Relaxed structures: HfTiPtS6

In HfTiPtS6, every Ti atom was replaced by Zr, Nb or Mo. Each began in the structure of HfTiPtS6, and the atoms and the lattice relaxed within its symmetry.

HfTiPtS6 (P3m1), relaxed in r2SCAN+D3(BJ) (VASP):
{"group": "P3m1", "cell": {"a": 3.528, "c": 16.768}, "sites": [["Hf", "1a", 0, 0, 0.6635], ["Pt", "1a", 0, 0, 0.3292], ["S", "1b", "1/3", "2/3", 0.0881], ["S", "1b", "1/3", "2/3", 0.403], ["S", "1b", "1/3", "2/3", 0.7514], ["S", "1c", "2/3", "1/3", 0.2556], ["S", "1c", "2/3", "1/3", 0.5755], ["S", "1c", "2/3", "1/3", 0.9265], ["Ti", "1a", 0, 0, 0.0073]]}

HfTiPtS6 (P3m1), relaxed in rev-vdW-DF2 (VASP):
{"group": "P3m1", "cell": {"a": 3.532, "c": 16.597}, "sites": [["Hf", "1a", 0, 0, 0.6633], ["Pt", "1a", 0, 0, 0.3288], ["S", "1b", "1/3", "2/3", 0.0903], ["S", "1b", "1/3", "2/3", 0.4043], ["S", "1b", "1/3", "2/3", 0.7531], ["S", "1c", "2/3", "1/3", 0.2535], ["S", "1c", "2/3", "1/3", 0.5733], ["S", "1c", "2/3", "1/3", 0.9256], ["Ti", "1a", 0, 0, 0.0078]]}

HfTiPtS6 (P3m1), relaxed in LDA (GPAW):
{"group": "P3m1", "cell": {"a": 3.48, "c": 15.894}, "sites": [["Hf", "1a", 0, 0, 0.6628], ["Pt", "1a", 0, 0, 0.3275], ["S", "1b", "1/3", "2/3", 0.0952], ["S", "1b", "1/3", "2/3", 0.405], ["S", "1b", "1/3", "2/3", 0.7561], ["S", "1c", "2/3", "1/3", 0.2504], ["S", "1c", "2/3", "1/3", 0.5692], ["S", "1c", "2/3", "1/3", 0.9246], ["Ti", "1a", 0, 0, 0.0093]]}

HfTiPtS6 (P3m1), relaxed in vdW-DF3-opt2 (Quantum ESPRESSO):
{"group": "P3m1", "cell": {"a": 3.532, "c": 16.527}, "sites": [["Hf", "1a", 0, 0, 0.6633], ["Pt", "1a", 0, 0, 0.3287], ["S", "1b", "1/3", "2/3", 0.0907], ["S", "1b", "1/3", "2/3", 0.4044], ["S", "1b", "1/3", "2/3", 0.7535], ["S", "1c", "2/3", "1/3", 0.2531], ["S", "1c", "2/3", "1/3", 0.5728], ["S", "1c", "2/3", "1/3", 0.9255], ["Ti", "1a", 0, 0, 0.0079]]}

HfZrPtS6 (P3m1), relaxed in r2SCAN+D3(BJ) (VASP):
{"group": "P3m1", "cell": {"a": 3.605, "c": 16.889}, "sites": [["Hf", "1a", 0, 0, 0.6595], ["Pt", "1a", 0, 0, 0.3331], ["S", "1b", "1/3", "2/3", 0.0946], ["S", "1b", "1/3", "2/3", 0.4038], ["S", "1b", "1/3", "2/3", 0.7447], ["S", "1c", "2/3", "1/3", 0.2624], ["S", "1c", "2/3", "1/3", 0.5742], ["S", "1c", "2/3", "1/3", 0.9203], ["Zr", "1a", 0, 0, 0.0074]]}

HfZrPtS6 (P3m1), relaxed in vdW-DF3-opt2 (Quantum ESPRESSO):
{"group": "P3m1", "cell": {"a": 3.607, "c": 16.667}, "sites": [["Hf", "1a", 0, 0, 0.6592], ["Pt", "1a", 0, 0, 0.3329], ["S", "1b", "1/3", "2/3", 0.097], ["S", "1b", "1/3", "2/3", 0.4054], ["S", "1b", "1/3", "2/3", 0.7467], ["S", "1c", "2/3", "1/3", 0.2604], ["S", "1c", "2/3", "1/3", 0.5716], ["S", "1c", "2/3", "1/3", 0.9189], ["Zr", "1a", 0, 0, 0.0078]]}

HfZrPtS6 (P3m1), relaxed in LDA (SIESTA):
{"group": "P3m1", "cell": {"a": 3.558, "c": 16.082}, "sites": [["Hf", "1a", 0, 0, 0.658], ["Pt", "1a", 0, 0, 0.3329], ["S", "1b", "1/3", "2/3", 0.1014], ["S", "1b", "1/3", "2/3", 0.4081], ["S", "1b", "1/3", "2/3", 0.7479], ["S", "1c", "2/3", "1/3", 0.2577], ["S", "1c", "2/3", "1/3", 0.5677], ["S", "1c", "2/3", "1/3", 0.9173], ["Zr", "1a", 0, 0, 0.0091]]}

HfNbPtS6 (P3m1), relaxed in vdW-DF3-opt2 (Quantum ESPRESSO):
{"group": "P3m1", "cell": {"a": 3.515, "c": 16.745}, "sites": [["Hf", "1a", 0, 0, 0.6619], ["Nb", "1a", 0, 0, 0.0075], ["Pt", "1a", 0, 0, 0.3305], ["S", "1b", "1/3", "2/3", 0.096], ["S", "1b", "1/3", "2/3", 0.4059], ["S", "1b", "1/3", "2/3", 0.7515], ["S", "1c", "2/3", "1/3", 0.2554], ["S", "1c", "2/3", "1/3", 0.5722], ["S", "1c", "2/3", "1/3", 0.9192]]}

HfNbPtS6 (P3m1), relaxed in LDA (SIESTA):
{"group": "P3m1", "cell": {"a": 3.467, "c": 16.131}, "sites": [["Hf", "1a", 0, 0, 0.6607], ["Nb", "1a", 0, 0, 0.0092], ["Pt", "1a", 0, 0, 0.3301], ["S", "1b", "1/3", "2/3", 0.1008], ["S", "1b", "1/3", "2/3", 0.4084], ["S", "1b", "1/3", "2/3", 0.753], ["S", "1c", "2/3", "1/3", 0.2521], ["S", "1c", "2/3", "1/3", 0.568], ["S", "1c", "2/3", "1/3", 0.9178]]}

HfMoPtS6 (P3m1), unstable to distortion according to a learned potential, relaxed in r2SCAN+D3(BJ) (VASP):
{"group": "P3m1", "cell": {"a": 3.479, "c": 16.821}, "sites": [["Hf", "1a", 0, 0, 0.6645], ["Mo", "1a", 0, 0, 0.008], ["Pt", "1a", 0, 0, 0.3275], ["S", "1b", "1/3", "2/3", 0.0923], ["S", "1b", "1/3", "2/3", 0.4028], ["S", "1b", "1/3", "2/3", 0.7533], ["S", "1c", "2/3", "1/3", 0.2526], ["S", "1c", "2/3", "1/3", 0.5755], ["S", "1c", "2/3", "1/3", 0.9235]]}

HfMoPtS6 (P3m1), unstable to distortion according to a learned potential, relaxed in LDA (GPAW):
{"group": "P3m1", "cell": {"a": 3.431, "c": 15.995}, "sites": [["Hf", "1a", 0, 0, 0.664], ["Mo", "1a", 0, 0, 0.01], ["Pt", "1a", 0, 0, 0.3257], ["S", "1b", "1/3", "2/3", 0.0987], ["S", "1b", "1/3", "2/3", 0.4047], ["S", "1b", "1/3", "2/3", 0.7584], ["S", "1c", "2/3", "1/3", 0.2474], ["S", "1c", "2/3", "1/3", 0.5697], ["S", "1c", "2/3", "1/3", 0.9214]]}

HfMoPtS6 (P3m1), unstable to distortion according to a learned potential, relaxed in vdW-DF3-opt2 (Quantum ESPRESSO):
{"group": "P3m1", "cell": {"a": 3.483, "c": 16.57}, "sites": [["Hf", "1a", 0, 0, 0.6644], ["Mo", "1a", 0, 0, 0.0087], ["Pt", "1a", 0, 0, 0.3268], ["S", "1b", "1/3", "2/3", 0.0952], ["S", "1b", "1/3", "2/3", 0.4042], ["S", "1b", "1/3", "2/3", 0.7558], ["S", "1c", "2/3", "1/3", 0.2499], ["S", "1c", "2/3", "1/3", 0.5729], ["S", "1c", "2/3", "1/3", 0.9221]]}

HfZrPtS6 (P3m1), held on the lattice of HfTiPtS6, relaxed in r2SCAN+D3(BJ) (VASP):
{"group": "P3m1", "cell": {"a": 3.528, "c": 16.766}, "sites": [["Hf", "1a", 0, 0, 0.6601], ["Pt", "1a", 0, 0, 0.3331], ["S", "1b", "1/3", "2/3", 0.0964], ["S", "1b", "1/3", "2/3", 0.4066], ["S", "1b", "1/3", "2/3", 0.7478], ["S", "1c", "2/3", "1/3", 0.2597], ["S", "1c", "2/3", "1/3", 0.5724], ["S", "1c", "2/3", "1/3", 0.9172], ["Zr", "1a", 0, 0, 0.0068]]}

HfZrPtS6 (P3m1), held on the lattice of HfTiPtS6, relaxed in rev-vdW-DF2 (VASP):
{"group": "P3m1", "cell": {"a": 3.533, "c": 16.603}, "sites": [["Hf", "1a", 0, 0, 0.6598], ["Pt", "1a", 0, 0, 0.333], ["S", "1b", "1/3", "2/3", 0.0985], ["S", "1b", "1/3", "2/3", 0.4081], ["S", "1b", "1/3", "2/3", 0.7493], ["S", "1c", "2/3", "1/3", 0.258], ["S", "1c", "2/3", "1/3", 0.5701], ["S", "1c", "2/3", "1/3", 0.9161], ["Zr", "1a", 0, 0, 0.0072]]}

HfZrPtS6 (P3m1), held on the lattice of HfTiPtS6, relaxed in vdW-DF3-opt2 (Quantum ESPRESSO):
{"group": "P3m1", "cell": {"a": 3.533, "c": 16.523}, "sites": [["Hf", "1a", 0, 0, 0.6597], ["Pt", "1a", 0, 0, 0.3329], ["S", "1b", "1/3", "2/3", 0.0991], ["S", "1b", "1/3", "2/3", 0.4083], ["S", "1b", "1/3", "2/3", 0.7497], ["S", "1c", "2/3", "1/3", 0.2576], ["S", "1c", "2/3", "1/3", 0.5695], ["S", "1c", "2/3", "1/3", 0.9158], ["Zr", "1a", 0, 0, 0.0073]]}

HfZrPtS6 (P3m1), held on the lattice of HfTiPtS6, relaxed in LDA (SIESTA):
{"group": "P3m1", "cell": {"a": 3.484, "c": 15.834}, "sites": [["Hf", "1a", 0, 0, 0.6587], ["Pt", "1a", 0, 0, 0.3328], ["S", "1b", "1/3", "2/3", 0.1043], ["S", "1b", "1/3", "2/3", 0.4114], ["S", "1b", "1/3", "2/3", 0.7518], ["S", "1c", "2/3", "1/3", 0.2543], ["S", "1c", "2/3", "1/3", 0.565], ["S", "1c", "2/3", "1/3", 0.9133], ["Zr", "1a", 0, 0, 0.0084]]}
